Relaxed structures: YAlCO

Films of YAlCO with (11-20) faces were cut to different thicknesses. Each has the bulk's composition, and bare surfaces. Indices refer to the conventional cell of the ordered crystal (R-3m). The in-plane lattice was held at the bulk's, and all atoms relaxed.

YAlCO (R-3m), relaxed in r2SCAN+D3(BJ)-ATM:
{"group": "R-3m", "cell": {"a": 3.451, "c": 30.882}, "sites": [["Al", "6c", 0, 0, 0.2406], ["C", "6c", 0, 0, 0.1147], ["O", "6c", 0, 0, 0.2993], ["Y", "3a", 0, 0, 0], ["Y", "3b", 0, 0, 0.5]]}

The (11-20) surface of YAlCO (R-3m), 3.4 Å film, relaxed in HSE06:
16
Lattice="10.4759 0.0004 0 -1.1379 5.8702 0 0 0 14.7224" pbc="T T F"
Y 5.238 0 6.523
O 0.799 1.29 6.481
O 8.539 4.581 6.481
Y -0.569 2.935 6.725
C 6.407 2.174 6.769
C 2.931 3.697 6.769
Al 2.42 1.868 6.874
Al 6.918 4.003 6.874
Al 7.487 1.068 7.848
Al 1.851 4.803 7.848
Y 0 0 7.997
C 3.5 0.761 7.954
C 5.838 5.109 7.954
O 9.108 1.646 8.241
Y 4.669 2.935 8.2
O 0.23 4.225 8.241

The (11-20) surface of YAlCO (R-3m), 3.4 Å film, relaxed in PBEsol:
16
Lattice="10.4509 -0.0001 0 -1.1354 5.8576 0 0 0 14.7224" pbc="T T F"
Y 5.225 0 6.519
O 0.791 1.272 6.473
O 8.524 4.586 6.473
Y -0.568 2.929 6.725
C 6.371 2.171 6.757
C 2.944 3.687 6.757
Al 2.423 1.852 6.867
Al 6.892 4.005 6.867
Al 7.46 1.077 7.855
Al 1.855 4.781 7.855
Y 0 0 7.998
C 3.512 0.758 7.965
C 5.804 5.1 7.965
O 9.092 1.657 8.25
Y 4.658 2.929 8.203
O 0.224 4.201 8.25

The (11-20) surface of YAlCO (R-3m), 3.4 Å film, relaxed in r2SCAN:
16
Lattice="10.5081 0.0029 0 -1.14 5.8811 0 0 0 14.7224" pbc="T T F"
Y 5.254 0.001 6.515
O 0.805 1.283 6.487
O 8.563 4.601 6.487
Y -0.57 2.941 6.708
C 6.424 2.19 6.768
C 2.944 3.694 6.768
Al 2.428 1.862 6.879
Al 6.94 4.021 6.879
Al 7.51 1.081 7.843
Al 1.858 4.803 7.843
Y 0 0 8.014
C 3.514 0.753 7.954
C 5.854 5.131 7.954
O 9.133 1.66 8.235
Y 4.684 2.942 8.208
O 0.235 4.224 8.235

The (11-20) surface of YAlCO (R-3m), 3.4 Å film, relaxed in r2SCAN+D3(BJ)-ATM:
16
Lattice="10.4851 0.0031 0 -1.1373 5.8674 0 0 0 14.7224" pbc="T T F"
Y 5.243 0.002 6.513
O 0.803 1.273 6.486
O 8.545 4.597 6.486
Y -0.569 2.934 6.7
C 6.41 2.187 6.763
C 2.938 3.683 6.763
Al 2.423 1.854 6.878
Al 6.925 4.017 6.878
Al 7.493 1.083 7.845
Al 1.854 4.787 7.845
Y 0 0 8.022
C 3.506 0.75 7.96
C 5.841 5.121 7.96
O 9.114 1.664 8.237
Y 4.674 2.935 8.21
O 0.234 4.207 8.237

The (11-20) surface of YAlCO (R-3m), 5.2 Å film, relaxed in HSE06:
24
Lattice="10.4759 0.0004 0 -1.1379 5.8702 0 0 0 16.4448" pbc="T T F"
Y 5.238 0 6.488
O 0.836 1.277 6.539
Y -0.569 2.935 6.499
O 8.502 4.593 6.539
C 6.46 2.113 6.579
C 2.879 3.758 6.579
Al 2.432 1.905 6.796
Al 6.907 3.966 6.796
Y 0 0 8.222
C 3.461 0.728 8.222
Al 7.328 1.365 8.222
O 9.122 1.802 8.222
Y 4.669 2.935 8.222
O 0.216 4.068 8.222
Al 2.01 4.506 8.222
C 5.877 5.143 8.222
Al 2.432 1.905 9.649
Al 6.907 3.966 9.649
O 0.836 1.277 9.906
C 6.46 2.113 9.866
Y -0.569 2.935 9.946
C 2.879 3.758 9.866
O 8.502 4.593 9.906
Y 5.238 0 9.957

The (11-20) surface of YAlCO (R-3m), 5.2 Å film, relaxed in PBEsol:
24
Lattice="10.4509 -0.0001 0 -1.1354 5.8576 0 0 0 16.4448" pbc="T T F"
Y 5.225 0 6.496
O 0.827 1.261 6.538
Y -0.568 2.929 6.506
O 8.488 4.597 6.538
C 6.425 2.117 6.575
C 2.89 3.741 6.575
Al 2.44 1.877 6.793
Al 6.875 3.981 6.793
Y 0 0 8.222
C 3.476 0.706 8.222
Al 7.293 1.374 8.222
O 9.097 1.804 8.222
Y 4.658 2.929 8.222
O 0.218 4.053 8.222
Al 2.023 4.484 8.222
C 5.839 5.151 8.222
Al 2.44 1.877 9.652
Al 6.875 3.981 9.652
Y 5.225 0 9.949
O 0.827 1.261 9.907
C 6.425 2.117 9.87
Y -0.568 2.929 9.939
C 2.89 3.741 9.87
O 8.488 4.597 9.907

The (11-20) surface of YAlCO (R-3m), 5.2 Å film, relaxed in r2SCAN:
24
Lattice="10.5081 0.0029 0 -1.14 5.8811 0 0 0 16.4448" pbc="T T F"
Y 5.254 0.001 6.479
O 0.841 1.275 6.538
Y -0.57 2.941 6.491
O 8.527 4.609 6.538
C 6.483 2.127 6.581
C 2.885 3.757 6.581
Al 2.442 1.897 6.794
Al 6.926 3.987 6.794
Y 0 0 8.222
C 3.474 0.719 8.222
Al 7.353 1.375 8.222
O 9.146 1.81 8.222
Y 4.684 2.942 8.222
O 0.222 4.074 8.222
Al 2.015 4.509 8.222
C 5.894 5.165 8.222
Al 2.442 1.897 9.651
Al 6.926 3.987 9.651
O 0.841 1.275 9.906
C 6.483 2.127 9.864
C 2.885 3.757 9.864
O 8.527 4.609 9.906
Y 5.254 0.001 9.966
Y -0.57 2.941 9.954

The (11-20) surface of YAlCO (R-3m), 5.2 Å film, relaxed in r2SCAN+D3(BJ)-ATM:
24
Lattice="10.4851 0.0031 0 -1.1373 5.8674 0 0 0 16.4448" pbc="T T F"
Y 5.243 0.002 6.478
O 0.838 1.267 6.535
Y -0.569 2.934 6.488
O 8.509 4.604 6.535
C 6.47 2.123 6.58
C 2.877 3.747 6.58
Al 2.437 1.888 6.794
Al 6.91 3.982 6.794
Y 0 0 8.222
C 3.466 0.716 8.222
Al 7.337 1.374 8.222
O 9.126 1.808 8.222
Y 4.674 2.935 8.222
O 0.221 4.063 8.222
Al 2.011 4.497 8.222
C 5.881 5.155 8.222
Al 2.437 1.888 9.651
Al 6.91 3.982 9.651
O 0.838 1.267 9.91
C 6.47 2.123 9.864
C 2.877 3.747 9.864
O 8.509 4.604 9.91
Y 5.243 0.002 9.967
Y -0.569 2.934 9.957

The (11-20) surface of YAlCO (R-3m), 6.9 Å film, relaxed in HSE06:
32
Lattice="10.4759 0.0004 0 -1.1379 5.8702 0 0 0 18.1672" pbc="T T F"
Y 5.238 0 6.521
O 0.827 1.29 6.483
Y -0.569 2.935 6.546
O 8.511 4.581 6.483
C 6.427 2.159 6.676
C 2.911 3.712 6.676
Al 2.432 1.861 6.855
Al 6.906 4.01 6.855
Y 0 0 8.086
C 3.449 0.707 8.139
Y 4.669 2.935 8.147
C 5.889 5.164 8.139
Al 7.33 1.351 8.212
O 9.103 1.782 8.231
O 0.236 4.088 8.231
Al 2.008 4.519 8.212
O 0.804 1.153 9.936
O 8.534 4.717 9.936
Y 5.238 0 10.02
Al 2.577 1.584 9.955
C 6.458 2.229 10.028
C 2.88 3.642 10.028
Al 6.761 4.286 9.955
Y -0.569 2.935 10.081
Al 7.475 1.075 11.312
Al 1.863 4.796 11.312
C 3.48 0.777 11.491
C 5.858 5.094 11.491
Y 0 0 11.621
Y 4.669 2.935 11.646
O 9.08 1.646 11.684
O 0.258 4.225 11.684

The (11-20) surface of YAlCO (R-3m), 6.9 Å film, relaxed in PBEsol:
32
Lattice="10.4509 -0.0001 0 -1.1354 5.8576 0 0 0 18.1672" pbc="T T F"
Y 5.225 0 6.534
O 0.821 1.274 6.476
O 8.495 4.583 6.476
Y -0.568 2.929 6.558
C 6.4 2.152 6.675
C 2.915 3.706 6.675
Al 2.435 1.846 6.853
Al 6.88 4.012 6.853
Y 0 0 8.086
C 3.457 0.698 8.15
C 5.859 5.159 8.15
Al 7.301 1.355 8.224
O 9.083 1.782 8.235
Y 4.658 2.929 8.153
O 0.233 4.076 8.235
Al 2.015 4.503 8.224
O 0.8 1.147 9.932
Al 2.583 1.574 9.943
Al 6.733 4.283 9.943
O 8.515 4.711 9.932
Y 5.225 0 10.014
C 6.427 2.23 10.017
C 2.889 3.627 10.017
Y -0.568 2.929 10.081
Al 7.448 1.083 11.314
Al 1.867 4.775 11.314
C 3.483 0.777 11.492
C 5.833 5.081 11.492
Y 0 0 11.609
Y 4.658 2.929 11.633
O 9.063 1.655 11.691
O 0.253 4.203 11.691

The (11-20) surface of YAlCO (R-3m), 6.9 Å film, relaxed in r2SCAN:
32
Lattice="10.5081 0.0029 0 -1.14 5.8811 0 0 0 18.1672" pbc="T T F"
Y 5.254 0.001 6.512
O 0.832 1.288 6.479
Y -0.57 2.941 6.535
O 8.536 4.596 6.479
C 6.452 2.171 6.676
C 2.916 3.713 6.676
Al 2.441 1.856 6.85
Al 6.927 4.028 6.85
Y 0 0 8.085
C 3.457 0.704 8.14
Y 4.684 2.942 8.146
C 5.911 5.18 8.14
Al 7.356 1.357 8.209
O 9.128 1.789 8.229
O 0.24 4.095 8.229
Al 2.012 4.527 8.209
O 0.81 1.154 9.938
O 8.558 4.729 9.938
Y 5.254 0.001 10.022
Al 2.582 1.586 9.958
C 6.481 2.239 10.027
C 2.887 3.645 10.027
Al 6.786 4.298 9.958
Y -0.57 2.941 10.082
Al 7.497 1.087 11.317
Al 1.871 4.797 11.317
C 3.486 0.773 11.491
C 5.882 5.111 11.491
Y 0 0 11.632
O 9.106 1.656 11.688
Y 4.684 2.942 11.655
O 0.262 4.228 11.688

The (11-20) surface of YAlCO (R-3m), 6.9 Å film, relaxed in r2SCAN+D3(BJ)-ATM:
32
Lattice="10.4851 0.0031 0 -1.1373 5.8674 0 0 0 18.1672" pbc="T T F"
Y 5.243 0.002 6.512
O 0.831 1.28 6.476
Y -0.569 2.934 6.533
O 8.517 4.591 6.476
C 6.439 2.166 6.676
C 2.908 3.705 6.676
Al 2.436 1.849 6.851
Al 6.912 4.021 6.851
Y 0 0 8.087
C 3.45 0.702 8.144
Y 4.674 2.935 8.148
C 5.898 5.169 8.144
Al 7.34 1.356 8.212
O 9.109 1.787 8.23
O 0.239 4.084 8.23
Al 2.008 4.515 8.212
O 0.808 1.15 9.937
O 8.54 4.721 9.937
Y 5.243 0.002 10.019
Al 2.577 1.581 9.956
C 6.467 2.235 10.023
C 2.881 3.635 10.023
Al 6.771 4.289 9.956
Y -0.569 2.934 10.08
Al 7.48 1.088 11.316
Al 1.867 4.783 11.316
C 3.477 0.771 11.491
C 5.871 5.1 11.491
Y 0 0 11.634
O 9.086 1.657 11.691
Y 4.674 2.935 11.655
O 0.262 4.214 11.691

The (11-20) surface of YAlCO (R-3m), 8.6 Å film, relaxed in HSE06:
40
Lattice="10.4759 0.0004 0 -1.1379 5.8702 0 0 0 19.8896" pbc="T T F"
Y 5.238 0 6.503
O 0.841 1.287 6.503
Y -0.569 2.935 6.478
O 8.497 4.583 6.503
C 6.418 2.153 6.639
C 2.92 3.717 6.639
Al 2.436 1.871 6.87
Al 6.902 4 6.87
Y 0 0 8.112
C 3.47 0.698 8.196
Al 7.318 1.389 8.221
O 9.109 1.781 8.167
Y 4.669 2.935 8.168
O 0.229 4.09 8.167
Al 2.02 4.482 8.221
C 5.868 5.173 8.196
Y 5.238 0 9.945
O 0.84 1.156 9.945
Al 2.588 1.589 9.945
C 6.497 2.217 9.945
Y -0.569 2.935 9.945
C 2.841 3.653 9.945
Al 6.75 4.281 9.945
O 8.499 4.714 9.945
C 3.47 0.698 11.694
Al 7.318 1.389 11.668
O 9.109 1.781 11.722
Y 4.669 2.935 11.722
O 0.229 4.09 11.722
Al 2.02 4.482 11.668
C 5.868 5.173 11.694
Y 0 0 11.777
Al 2.436 1.871 13.02
Al 6.902 4 13.02
C 6.418 2.153 13.251
C 2.92 3.717 13.251
Y 5.238 0 13.386
O 0.841 1.287 13.387
Y -0.569 2.935 13.411
O 8.497 4.583 13.387

The (11-20) surface of YAlCO (R-3m), 8.6 Å film, relaxed in PBEsol:
40
Lattice="10.4509 -0.0001 0 -1.1354 5.8576 0 0 0 19.8896" pbc="T T F"
Y 5.225 0 6.517
O 0.833 1.272 6.499
Y -0.568 2.929 6.489
O 8.482 4.586 6.499
C 6.39 2.148 6.639
C 2.926 3.71 6.639
Al 2.44 1.854 6.871
Al 6.876 4.003 6.871
Y 0 0 8.116
C 3.476 0.688 8.202
Al 7.29 1.388 8.228
O 9.088 1.78 8.171
Y 4.658 2.929 8.179
O 0.227 4.077 8.171
Al 2.026 4.469 8.228
C 5.839 5.17 8.202
Y 5.225 0 9.945
O 0.835 1.15 9.945
Al 2.594 1.578 9.945
C 6.466 2.219 9.945
Y -0.568 2.929 9.945
C 2.85 3.639 9.945
Al 6.722 4.28 9.945
O 8.481 4.707 9.945
C 3.476 0.688 11.687
Al 7.29 1.388 11.662
O 9.088 1.78 11.719
Y 4.658 2.929 11.711
O 0.227 4.077 11.719
Al 2.026 4.469 11.662
C 5.839 5.17 11.687
Y 0 0 11.773
Al 2.44 1.854 13.019
Al 6.876 4.003 13.019
C 6.39 2.148 13.251
C 2.926 3.71 13.251
Y 5.225 0 13.372
O 0.833 1.272 13.39
Y -0.568 2.929 13.401
O 8.482 4.586 13.39

The (11-20) surface of YAlCO (R-3m), 8.6 Å film, relaxed in r2SCAN:
40
Lattice="10.5081 0.0029 0 -1.14 5.8811 0 0 0 19.8896" pbc="T T F"
Y 5.254 0.001 6.492
O 0.845 1.286 6.497
Y -0.57 2.941 6.465
O 8.523 4.598 6.497
C 6.444 2.166 6.639
C 2.924 3.718 6.639
Al 2.445 1.865 6.862
Al 6.923 4.019 6.862
Y 0 0 8.109
C 3.477 0.695 8.193
Al 7.345 1.395 8.219
O 9.135 1.787 8.164
Y 4.684 2.942 8.164
O 0.233 4.097 8.164
Al 2.023 4.489 8.219
C 5.891 5.189 8.193
Y 5.254 0.001 9.945
O 0.845 1.158 9.945
Al 2.594 1.593 9.945
C 6.524 2.225 9.945
Y -0.57 2.941 9.945
C 2.844 3.659 9.945
Al 6.774 4.291 9.945
O 8.523 4.726 9.945
C 3.477 0.695 11.696
Al 7.345 1.395 11.67
O 9.135 1.787 11.726
Y 4.684 2.942 11.726
O 0.233 4.097 11.726
Al 2.023 4.489 11.67
C 5.891 5.189 11.696
Y 0 0 11.78
Al 2.445 1.865 13.027
Al 6.923 4.019 13.027
C 6.444 2.166 13.251
C 2.924 3.718 13.251
Y 5.254 0.001 13.397
O 0.845 1.286 13.392
Y -0.57 2.941 13.424
O 8.523 4.598 13.392

The (11-20) surface of YAlCO (R-3m), 8.6 Å film, relaxed in r2SCAN+D3(BJ)-ATM:
40
Lattice="10.4851 0.0031 0 -1.1373 5.8674 0 0 0 19.8896" pbc="T T F"
Y 5.243 0.002 6.494
O 0.843 1.278 6.496
Y -0.569 2.934 6.466
O 8.505 4.593 6.496
C 6.431 2.161 6.641
C 2.916 3.71 6.641
Al 2.44 1.858 6.866
Al 6.907 4.012 6.866
Y 0 0 8.113
C 3.469 0.693 8.198
Al 7.329 1.392 8.223
O 9.115 1.785 8.166
Y 4.674 2.935 8.168
O 0.233 4.086 8.166
Al 2.019 4.478 8.223
C 5.879 5.178 8.198
Y 5.243 0.002 9.945
O 0.843 1.154 9.945
Al 2.59 1.587 9.945
C 6.508 2.221 9.945
Y -0.569 2.934 9.945
C 2.839 3.65 9.945
Al 6.758 4.283 9.945
O 8.504 4.716 9.945
C 3.469 0.693 11.692
Al 7.329 1.392 11.667
O 9.115 1.785 11.723
Y 4.674 2.935 11.721
O 0.233 4.086 11.723
Al 2.019 4.478 11.667
C 5.879 5.178 11.692
Y 0 0 11.777
Al 2.44 1.858 13.024
Al 6.907 4.012 13.024
C 6.431 2.161 13.248
C 2.916 3.71 13.248
Y 5.243 0.002 13.395
O 0.843 1.278 13.394
Y -0.569 2.934 13.424
O 8.505 4.593 13.394
